Relaxed structures: Ru5Rh3Pt2

The amount of Cu in Ru5Rh3Pt2 was varied, by putting it in place of one Rh atom (site 3 of 3) in cells of 40 and 20 atoms. In each cell the atoms and the lattice relaxed.

Ru5Rh3Pt2 (P3m1), relaxed in PBEsol:
{"group": "P3m1", "cell": {"a": 2.705, "c": 21.705}, "sites": [["Pt", "1b", "1/3", "2/3", 0.0538], ["Pt", "1c", "2/3", "1/3", 0.7489], ["Rh", "1b", "1/3", "2/3", 0.6428], ["Rh", "1c", "2/3", "1/3", 0.351], ["Rh", "1c", "2/3", "1/3", 0.9475], ["Ru", "1b", "1/3", "2/3", 0.2511], ["Ru", "1b", "1/3", "2/3", 0.4503], ["Ru", "1b", "1/3", "2/3", 0.8517], ["Ru", "1c", "2/3", "1/3", 0.1573], ["Ru", "1c", "2/3", "1/3", 0.5455]]}

Ru5Rh3Pt2 (P3m1), relaxed in HSE06:
{"group": "P3m1", "cell": {"a": 2.7, "c": 21.706}, "sites": [["Pt", "1b", "1/3", "2/3", 0.0543], ["Pt", "1c", "2/3", "1/3", 0.7483], ["Rh", "1b", "1/3", "2/3", 0.6412], ["Rh", "1c", "2/3", "1/3", 0.3515], ["Rh", "1c", "2/3", "1/3", 0.9464], ["Ru", "1b", "1/3", "2/3", 0.2511], ["Ru", "1b", "1/3", "2/3", 0.4508], ["Ru", "1b", "1/3", "2/3", 0.8525], ["Ru", "1c", "2/3", "1/3", 0.1584], ["Ru", "1c", "2/3", "1/3", 0.5455]]}

Ru5Rh3Pt2 (P3m1), relaxed in HISS:
{"group": "P3m1", "cell": {"a": 2.686, "c": 21.681}, "sites": [["Pt", "1b", "1/3", "2/3", 0.0547], ["Pt", "1c", "2/3", "1/3", 0.7479], ["Rh", "1b", "1/3", "2/3", 0.6403], ["Rh", "1c", "2/3", "1/3", 0.3518], ["Rh", "1c", "2/3", "1/3", 0.9462], ["Ru", "1b", "1/3", "2/3", 0.2512], ["Ru", "1b", "1/3", "2/3", 0.4506], ["Ru", "1b", "1/3", "2/3", 0.8531], ["Ru", "1c", "2/3", "1/3", 0.1592], ["Ru", "1c", "2/3", "1/3", 0.5451]]}

Cu substituting for Rh (site 3 of 3) in Ru5Rh3Pt2 (P3m1), 8.33% Cu, relaxed in r2SCAN:
{"group": "P3m1", "cell": {"a": 5.436, "c": 21.756}, "sites": [["Cu", "1a", 0, 0, 0.9507], ["Pt", "1a", 0, 0, 0.7489], ["Pt", "1b", "1/3", "2/3", 0.0528], ["Pt", "3d", 0.3336, 0.1668, 0.0527], ["Pt", "3d", 0.5002, 0.0005, 0.7499], ["Rh", "1a", 0, 0, 0.3507], ["Rh", "1b", "1/3", "2/3", 0.643], ["Rh", "3d", 0.0001, 0.5, 0.3508], ["Rh", "3d", 0.0002, 0.5001, 0.9468], ["Rh", "3d", 0.3338, 0.1669, 0.6428], ["Ru", "1a", 0, 0, 0.1568], ["Ru", "1a", 0, 0, 0.5453], ["Ru", "1b", "1/3", "2/3", 0.2504], ["Ru", "1b", "1/3", "2/3", 0.4505], ["Ru", "1b", "1/3", "2/3", 0.8529], ["Ru", "3d", 0.0017, 0.5008, 0.1573], ["Ru", "3d", 0.3244, 0.1622, 0.852], ["Ru", "3d", 0.3332, 0.1666, 0.4505], ["Ru", "3d", 0.3333, "1/6", 0.2507], ["Ru", "3d", 0.5002, 0.0004, 0.5457]]}

Cu substituting for Rh (site 3 of 3) in Ru5Rh3Pt2 (P3m1), 8.33% Cu, relaxed in PBEsol:
{"group": "P3m1", "cell": {"a": 5.409, "c": 21.648}, "sites": [["Cu", "1a", 0, 0, 0.9504], ["Pt", "1a", 0, 0, 0.7492], ["Pt", "1b", "1/3", "2/3", 0.0526], ["Pt", "3d", 0.3335, 0.1668, 0.0526], ["Pt", "3d", 0.5002, 0.0004, 0.7499], ["Rh", "1a", 0, 0, 0.3506], ["Rh", "1b", "1/3", "2/3", 0.6434], ["Rh", "3d", 0.0001, 0.5, 0.3507], ["Rh", "3d", 0.0004, 0.5002, 0.9472], ["Rh", "3d", 0.3337, 0.1668, 0.6433], ["Ru", "1a", 0, 0, 0.1563], ["Ru", "1a", 0, 0, 0.5456], ["Ru", "1b", "1/3", "2/3", 0.2504], ["Ru", "1b", "1/3", "2/3", 0.4504], ["Ru", "1b", "1/3", "2/3", 0.8527], ["Ru", "3d", 0.0014, 0.5007, 0.1568], ["Ru", "3d", 0.3259, 0.163, 0.8519], ["Ru", "3d", 0.3332, 0.1666, 0.4504], ["Ru", "3d", 0.3333, 0.1667, 0.2507], ["Ru", "3d", 0.5001, 0.0003, 0.5459]]}

Cu substituting for Rh (site 3 of 3) in Ru5Rh3Pt2 (P3m1), 8.33% Cu, relaxed in HSE06:
{"group": "P3m1", "cell": {"a": 5.403, "c": 21.652}, "sites": [["Cu", "1a", 0, 0, 0.9513], ["Pt", "1a", 0, 0, 0.7488], ["Pt", "1b", "1/3", "2/3", 0.0534], ["Pt", "3d", 0.334, 0.167, 0.0532], ["Pt", "3d", 0.5001, 0.0003, 0.7497], ["Rh", "1a", 0, 0, 0.3511], ["Rh", "1b", "1/3", "2/3", 0.6417], ["Rh", "3d", 0, 0.5, 0.946], ["Rh", "3d", 0.0001, 0.5001, 0.3513], ["Rh", "3d", 0.3338, 0.1669, 0.642], ["Ru", "1a", 0, 0, 0.1579], ["Ru", "1a", 0, 0, 0.5448], ["Ru", "1b", "1/3", "2/3", 0.2505], ["Ru", "1b", "1/3", "2/3", 0.4506], ["Ru", "1b", "1/3", "2/3", 0.8533], ["Ru", "3d", 0.0023, 0.5012, 0.1585], ["Ru", "3d", 0.3232, 0.1616, 0.8514], ["Ru", "3d", 0.3332, 0.1666, 0.4507], ["Ru", "3d", 0.3335, 0.1668, 0.2508], ["Ru", "3d", 0.5005, 0.001, 0.5454]]}

Cu substituting for Rh (site 3 of 3) in Ru5Rh3Pt2 (P3m1), 16.7% Cu, relaxed in r2SCAN:
20
Lattice="2.7157 0 0 -1.3579 2.3519 0 0 0 43.4632" pbc="T T T"
Pt 0 1.568 1.185
Ru 1.358 0.784 3.453
Ru 0 1.568 5.49
Rh 1.358 0.784 7.668
Ru 0 1.568 9.84
Ru 1.358 0.784 11.907
Rh 0 1.568 14.022
Pt 1.358 0.784 16.352
Ru 0 1.568 18.542
Cu 1.358 0.784 20.636
Pt 0 1.568 22.802
Ru 1.358 0.784 25.095
Ru 0 1.568 27.119
Rh 1.358 0.784 29.303
Ru 0 1.568 31.471
Ru 1.358 0.784 33.545
Rh 0 1.568 35.661
Pt 1.358 0.784 37.986
Ru 0 1.568 40.235
Rh 1.358 0.784 42.318

Cu substituting for Rh (site 3 of 3) in Ru5Rh3Pt2 (P3m1), 16.7% Cu, relaxed in PBEsol:
20
Lattice="2.7024 0 0 -1.3512 2.3404 0 0 0 43.2498" pbc="T T T"
Pt 0 1.56 1.174
Ru 1.351 0.78 3.423
Ru 0 1.56 5.463
Rh 1.351 0.78 7.626
Ru 0 1.56 9.787
Ru 1.351 0.78 11.852
Rh 0 1.56 13.961
Pt 1.351 0.78 16.269
Ru 0 1.56 18.449
Cu 1.351 0.78 20.535
Pt 0 1.56 22.694
Ru 1.351 0.78 24.962
Ru 0 1.56 26.989
Rh 1.351 0.78 29.158
Ru 0 1.56 31.317
Ru 1.351 0.78 33.387
Rh 0 1.56 35.498
Pt 1.351 0.78 37.802
Ru 0 1.56 40.035
Rh 1.351 0.78 42.116

Cu substituting for Rh (site 3 of 3) in Ru5Rh3Pt2 (P3m1), 16.7% Cu, relaxed in HSE06:
20
Lattice="2.6983 0 0 -1.3491 2.3368 0 0 0 43.3193" pbc="T T T"
Pt 0 1.558 1.182
Ru 1.349 0.779 3.446
Ru 0 1.558 5.456
Rh 1.349 0.779 7.637
Ru 0 1.558 9.798
Ru 1.349 0.779 11.848
Rh 0 1.558 13.931
Pt 1.349 0.779 16.266
Ru 0 1.558 18.427
Cu 1.349 0.779 20.564
Pt 0 1.558 22.769
Ru 1.349 0.779 25.058
Ru 0 1.558 27.058
Rh 1.349 0.779 29.24
Ru 0 1.558 31.397
Ru 1.349 0.779 33.453
Rh 0 1.558 35.531
Pt 1.349 0.779 37.854
Ru 0 1.558 40.117
Rh 1.349 0.779 42.158

Cu substituting for Rh (site 3 of 3) in Ru5Rh3Pt2 (P3m1), 16.7% Cu, relaxed in HISS:
20
Lattice="2.6858 0 0 -1.3429 2.3259 0 0 0 43.2344" pbc="T T T"
Pt 0 1.551 1.189
Ru 1.343 0.775 3.454
Ru 0 1.551 5.45
Rh 1.343 0.775 7.63
Ru 0 1.551 9.778
Ru 1.343 0.775 11.819
Rh 0 1.551 13.894
Pt 1.343 0.775 16.229
Ru 0 1.551 18.384
Cu 1.343 0.775 20.529
Pt 0 1.551 22.737
Ru 1.343 0.775 25.019
Ru 0 1.551 27.005
Rh 1.343 0.775 29.187
Ru 0 1.551 31.33
Ru 1.343 0.775 33.379
Rh 0 1.551 35.442
Pt 1.343 0.775 37.771
Ru 0 1.551 40.05
Rh 1.343 0.775 42.07
